RuIr2NiSi8 (Pmmm)

This crystal was derived from RuCo2NiSi8 (Pmmm; itself made from NiSi2 by substitution) by replacing Co by Ir.

Method
The geometry is from PBEsol (420 eV cutoff) under symmetry constraints. Values from the machine-learned potential PET-OMat-S and r2SCAN follow a separate relaxation.

Computing times, on virtual CPUs of a shared Intel Xeon (Granite Rapids) server
Method | k-points | One run
PBEsol | 8×5×4 | 1.7 min on 1 CPU
r2SCAN | 8×5×4 | 3.6 min on 2 CPUs
PET-OMat-S | n/a | under 1 s on 1 CPU
One run is the wall time to compute the 12-atom cell from scratch, at fixed geometry with those k-points, plus any analysis of its bands, orbitals and charges, which differs between methods.

The density of states is a broadened average over interpolated bands, and can be 20% or more from the value at the Fermi level itself. The properties listed below are for a state with no moment on Ni.

Structure
The crystal is orthorhombic, Pmmm (No. 47), with a = 3.904 Å, b = 5.673 Å, c = 7.879 Å. Its sites are Si 2m (0, 0.272, 0), 2n (0, 0.245, 1/2), 4v (1/2, 0.262, 0.245); Ir 2q (0, 0, 0.240); Ni 1f (1/2, 1/2, 0); Ru 1h (1/2, 1/2, 1/2).

Stability
At 0 K, PBEsol finds no imaginary vibration at the zone centre.

Properties
Property | Method and value
Formation energy (eV/atom) | PBEsol gives −0.486, PET-OMat-S gives −0.419, r2SCAN gives −0.430
Volume per atom (Å³) | PBEsol gives 14.54, PET-OMat-S gives 14.99, r2SCAN gives 14.55
Bulk modulus (GPa) | PET-OMat-S gives 170
Density of states within 0.4 eV of E_F (states/eV per atom) | PBEsol gives 0.35, r2SCAN gives 0.32

It has no band gap in PBEsol.